Relaxed structures: Rb2Ga2SiGe

Biaxial strain was applied to Rb2Ga2SiGe in the (0001) plane. Positive strain is tensile. The atoms and the rest of the lattice relaxed, so that the only stress is the imposed one.

Rb2Ga2SiGe (P-6m2), relaxed in PBEsol (our DFT code):
{"group": "P-6m2", "cell": {"a": 4.198, "c": 11.361}, "sites": [["Ga", "1c", "1/3", "2/3", 0], ["Ga", "1f", "2/3", "1/3", 0.5], ["Ge", "1d", "1/3", "2/3", 0.5], ["Rb", "2g", 0, 0, 0.2493], ["Si", "1e", "2/3", "1/3", 0]]}

Rb2Ga2SiGe (P-6m2), relaxed in r2SCAN (our DFT code):
{"group": "P-6m2", "cell": {"a": 4.206, "c": 11.551}, "sites": [["Ga", "1c", "1/3", "2/3", 0], ["Ga", "1f", "2/3", "1/3", 0.5], ["Ge", "1d", "1/3", "2/3", 0.5], ["Rb", "2g", 0, 0, 0.2496], ["Si", "1e", "2/3", "1/3", 0]]}

Rb2Ga2SiGe (P-6m2), relaxed in BEEF-vdW (VASP):
{"group": "P-6m2", "cell": {"a": 4.308, "c": 11.744}, "sites": [["Ga", "1c", "1/3", "2/3", 0], ["Ga", "1f", "2/3", "1/3", 0.5], ["Ge", "1d", "1/3", "2/3", 0.5], ["Rb", "2g", 0, 0, 0.2487], ["Si", "1e", "2/3", "1/3", 0]]}

Rb2Ga2SiGe (P-6m2), relaxed in SCAN (GPAW):
{"group": "P-6m2", "cell": {"a": 4.213, "c": 11.502}, "sites": [["Ga", "1c", "1/3", "2/3", 0], ["Ga", "1f", "2/3", "1/3", 0.5], ["Ge", "1d", "1/3", "2/3", 0.5], ["Rb", "2g", 0, 0, 0.2495], ["Si", "1e", "2/3", "1/3", 0]]}

Rb2Ga2SiGe (P-6m2), relaxed in LDA (SIESTA):
{"group": "P-6m2", "cell": {"a": 4.179, "c": 11.085}, "sites": [["Ga", "1c", "1/3", "2/3", 0], ["Ga", "1f", "2/3", "1/3", 0.5], ["Ge", "1d", "1/3", "2/3", 0.5], ["Rb", "2g", 0, 0, 0.2493], ["Si", "1e", "2/3", "1/3", 0]]}

Rb2Ga2SiGe (P-6m2), +1% biaxial strain in the (0001) plane, relaxed in HSE06 (our DFT code):
{"group": "P-6m2", "cell": {"a": 4.264, "c": 11.613}, "sites": [["Ga", "1c", "1/3", "2/3", 0], ["Ga", "1f", "2/3", "1/3", 0.5], ["Ge", "1d", "1/3", "2/3", 0.5], ["Rb", "2g", 0, 0, 0.2492], ["Si", "1e", "2/3", "1/3", 0]]}

Rb2Ga2SiGe (P-6m2), +1% biaxial strain in the (0001) plane, relaxed in PBEsol (our DFT code):
{"group": "P-6m2", "cell": {"a": 4.239, "c": 11.337}, "sites": [["Ga", "1c", "1/3", "2/3", 0], ["Ga", "1f", "2/3", "1/3", 0.5], ["Ge", "1d", "1/3", "2/3", 0.5], ["Rb", "2g", 0, 0, 0.2493], ["Si", "1e", "2/3", "1/3", 0]]}

Rb2Ga2SiGe (P-6m2), +1% biaxial strain in the (0001) plane, relaxed in r2SCAN (our DFT code):
{"group": "P-6m2", "cell": {"a": 4.248, "c": 11.527}, "sites": [["Ga", "1c", "1/3", "2/3", 0], ["Ga", "1f", "2/3", "1/3", 0.5], ["Ge", "1d", "1/3", "2/3", 0.5], ["Rb", "2g", 0, 0, 0.2496], ["Si", "1e", "2/3", "1/3", 0]]}

Rb2Ga2SiGe (P-6m2), +1% biaxial strain in the (0001) plane, relaxed in BEEF-vdW (VASP):
{"group": "P-6m2", "cell": {"a": 4.351, "c": 11.723}, "sites": [["Ga", "1c", "1/3", "2/3", 0], ["Ga", "1f", "2/3", "1/3", 0.5], ["Ge", "1d", "1/3", "2/3", 0.5], ["Rb", "2g", 0, 0, 0.2486], ["Si", "1e", "2/3", "1/3", 0]]}

Rb2Ga2SiGe (P-6m2), +1% biaxial strain in the (0001) plane, relaxed in SCAN (GPAW):
{"group": "P-6m2", "cell": {"a": 4.255, "c": 11.475}, "sites": [["Ga", "1c", "1/3", "2/3", 0], ["Ga", "1f", "2/3", "1/3", 0.5], ["Ge", "1d", "1/3", "2/3", 0.5], ["Rb", "2g", 0, 0, 0.2495], ["Si", "1e", "2/3", "1/3", 0]]}

Rb2Ga2SiGe (P-6m2), +1% biaxial strain in the (0001) plane, relaxed in LDA (SIESTA):
{"group": "P-6m2", "cell": {"a": 4.22, "c": 11.065}, "sites": [["Ga", "1c", "1/3", "2/3", 0], ["Ga", "1f", "2/3", "1/3", 0.5], ["Ge", "1d", "1/3", "2/3", 0.5], ["Rb", "2g", 0, 0, 0.2493], ["Si", "1e", "2/3", "1/3", 0]]}

Rb2Ga2SiGe (P-6m2), +2% biaxial strain in the (0001) plane, relaxed in HSE06 (our DFT code):
{"group": "P-6m2", "cell": {"a": 4.306, "c": 11.591}, "sites": [["Ga", "1c", "1/3", "2/3", 0], ["Ga", "1f", "2/3", "1/3", 0.5], ["Ge", "1d", "1/3", "2/3", 0.5], ["Rb", "2g", 0, 0, 0.2492], ["Si", "1e", "2/3", "1/3", 0]]}

Rb2Ga2SiGe (P-6m2), +2% biaxial strain in the (0001) plane, relaxed in PBEsol (our DFT code):
{"group": "P-6m2", "cell": {"a": 4.281, "c": 11.313}, "sites": [["Ga", "1c", "1/3", "2/3", 0], ["Ga", "1f", "2/3", "1/3", 0.5], ["Ge", "1d", "1/3", "2/3", 0.5], ["Rb", "2g", 0, 0, 0.2492], ["Si", "1e", "2/3", "1/3", 0]]}

Rb2Ga2SiGe (P-6m2), +2% biaxial strain in the (0001) plane, relaxed in r2SCAN (our DFT code):
{"group": "P-6m2", "cell": {"a": 4.29, "c": 11.501}, "sites": [["Ga", "1c", "1/3", "2/3", 0], ["Ga", "1f", "2/3", "1/3", 0.5], ["Ge", "1d", "1/3", "2/3", 0.5], ["Rb", "2g", 0, 0, 0.2495], ["Si", "1e", "2/3", "1/3", 0]]}

Rb2Ga2SiGe (P-6m2), +2% biaxial strain in the (0001) plane, relaxed in BEEF-vdW (VASP):
{"group": "P-6m2", "cell": {"a": 4.394, "c": 11.7}, "sites": [["Ga", "1c", "1/3", "2/3", 0], ["Ga", "1f", "2/3", "1/3", 0.5], ["Ge", "1d", "1/3", "2/3", 0.5], ["Rb", "2g", 0, 0, 0.2483], ["Si", "1e", "2/3", "1/3", 0]]}

Rb2Ga2SiGe (P-6m2), +2% biaxial strain in the (0001) plane, relaxed in SCAN (GPAW):
{"group": "P-6m2", "cell": {"a": 4.298, "c": 11.446}, "sites": [["Ga", "1c", "1/3", "2/3", 0], ["Ga", "1f", "2/3", "1/3", 0.5], ["Ge", "1d", "1/3", "2/3", 0.5], ["Rb", "2g", 0, 0, 0.2495], ["Si", "1e", "2/3", "1/3", 0]]}

Rb2Ga2SiGe (P-6m2), +2% biaxial strain in the (0001) plane, relaxed in LDA (SIESTA):
{"group": "P-6m2", "cell": {"a": 4.262, "c": 11.037}, "sites": [["Ga", "1c", "1/3", "2/3", 0], ["Ga", "1f", "2/3", "1/3", 0.5], ["Ge", "1d", "1/3", "2/3", 0.5], ["Rb", "2g", 0, 0, 0.2494], ["Si", "1e", "2/3", "1/3", 0]]}

Rb2Ga2SiGe (P-6m2), +3% biaxial strain in the (0001) plane, relaxed in HSE06 (our DFT code):
{"group": "P-6m2", "cell": {"a": 4.348, "c": 11.568}, "sites": [["Ga", "1c", "1/3", "2/3", 0], ["Ga", "1f", "2/3", "1/3", 0.5], ["Ge", "1d", "1/3", "2/3", 0.5], ["Rb", "2g", 0, 0, 0.2491], ["Si", "1e", "2/3", "1/3", 0]]}

Rb2Ga2SiGe (P-6m2), +3% biaxial strain in the (0001) plane, relaxed in PBEsol (our DFT code):
{"group": "P-6m2", "cell": {"a": 4.323, "c": 11.291}, "sites": [["Ga", "1c", "1/3", "2/3", 0], ["Ga", "1f", "2/3", "1/3", 0.5], ["Ge", "1d", "1/3", "2/3", 0.5], ["Rb", "2g", 0, 0, 0.2492], ["Si", "1e", "2/3", "1/3", 0]]}

Rb2Ga2SiGe (P-6m2), +3% biaxial strain in the (0001) plane, relaxed in r2SCAN (our DFT code):
{"group": "P-6m2", "cell": {"a": 4.332, "c": 11.475}, "sites": [["Ga", "1c", "1/3", "2/3", 0], ["Ga", "1f", "2/3", "1/3", 0.5], ["Ge", "1d", "1/3", "2/3", 0.5], ["Rb", "2g", 0, 0, 0.2495], ["Si", "1e", "2/3", "1/3", 0]]}

Rb2Ga2SiGe (P-6m2), +3% biaxial strain in the (0001) plane, relaxed in BEEF-vdW (VASP):
{"group": "P-6m2", "cell": {"a": 4.437, "c": 11.68}, "sites": [["Ga", "1c", "1/3", "2/3", 0], ["Ga", "1f", "2/3", "1/3", 0.5], ["Ge", "1d", "1/3", "2/3", 0.5], ["Rb", "2g", 0, 0, 0.2465], ["Si", "1e", "2/3", "1/3", 0]]}

Rb2Ga2SiGe (P-6m2), +3% biaxial strain in the (0001) plane, relaxed in SCAN (GPAW):
{"group": "P-6m2", "cell": {"a": 4.34, "c": 11.425}, "sites": [["Ga", "1c", "1/3", "2/3", 0], ["Ga", "1f", "2/3", "1/3", 0.5], ["Ge", "1d", "1/3", "2/3", 0.5], ["Rb", "2g", 0, 0, 0.2495], ["Si", "1e", "2/3", "1/3", 0]]}

Rb2Ga2SiGe (P-6m2), +3% biaxial strain in the (0001) plane, relaxed in LDA (SIESTA):
{"group": "P-6m2", "cell": {"a": 4.304, "c": 11.003}, "sites": [["Ga", "1c", "1/3", "2/3", 0], ["Ga", "1f", "2/3", "1/3", 0.5], ["Ge", "1d", "1/3", "2/3", 0.5], ["Rb", "2g", 0, 0, 0.2495], ["Si", "1e", "2/3", "1/3", 0]]}

Rb2Ga2SiGe (P-6m2), +3% biaxial strain in the (0001) plane, other dimensions held, relaxed in HSE06 (our DFT code):
{"group": "P-6m2", "cell": {"a": 4.348, "c": 11.634}, "sites": [["Ga", "1c", "1/3", "2/3", 0], ["Ga", "1f", "2/3", "1/3", 0.5], ["Ge", "1d", "1/3", "2/3", 0.5], ["Rb", "2g", 0, 0, 0.2492], ["Si", "1e", "2/3", "1/3", 0]]}

Rb2Ga2SiGe (P-6m2), +3% biaxial strain in the (0001) plane, other dimensions held, relaxed in PBEsol (our DFT code):
{"group": "P-6m2", "cell": {"a": 4.323, "c": 11.362}, "sites": [["Ga", "1c", "1/3", "2/3", 0], ["Ga", "1f", "2/3", "1/3", 0.5], ["Ge", "1d", "1/3", "2/3", 0.5], ["Rb", "2g", 0, 0, 0.2491], ["Si", "1e", "2/3", "1/3", 0]]}

Rb2Ga2SiGe (P-6m2), +3% biaxial strain in the (0001) plane, other dimensions held, relaxed in r2SCAN (our DFT code):
{"group": "P-6m2", "cell": {"a": 4.332, "c": 11.55}, "sites": [["Ga", "1c", "1/3", "2/3", 0], ["Ga", "1f", "2/3", "1/3", 0.5], ["Ge", "1d", "1/3", "2/3", 0.5], ["Rb", "2g", 0, 0, 0.2495], ["Si", "1e", "2/3", "1/3", 0]]}

Rb2Ga2SiGe (P-6m2), +3% biaxial strain in the (0001) plane, other dimensions held, relaxed in BEEF-vdW (VASP):
{"group": "P-6m2", "cell": {"a": 4.437, "c": 11.745}, "sites": [["Ga", "1c", "1/3", "2/3", 0], ["Ga", "1f", "2/3", "1/3", 0.5], ["Ge", "1d", "1/3", "2/3", 0.5], ["Rb", "2g", 0, 0, 0.2464], ["Si", "1e", "2/3", "1/3", 0]]}

Rb2Ga2SiGe (P-6m2), +3% biaxial strain in the (0001) plane, other dimensions held, relaxed in SCAN (GPAW):
{"group": "P-6m2", "cell": {"a": 4.34, "c": 11.503}, "sites": [["Ga", "1c", "1/3", "2/3", 0], ["Ga", "1f", "2/3", "1/3", 0.5], ["Ge", "1d", "1/3", "2/3", 0.5], ["Rb", "2g", 0, 0, 0.2495], ["Si", "1e", "2/3", "1/3", 0]]}

Rb2Ga2SiGe (P-6m2), +3% biaxial strain in the (0001) plane, other dimensions held, relaxed in LDA (SIESTA):
{"group": "P-6m2", "cell": {"a": 4.304, "c": 11.085}, "sites": [["Ga", "1c", "1/3", "2/3", 0], ["Ga", "1f", "2/3", "1/3", 0.5], ["Ge", "1d", "1/3", "2/3", 0.5], ["Rb", "2g", 0, 0, 0.2495], ["Si", "1e", "2/3", "1/3", 0]]}
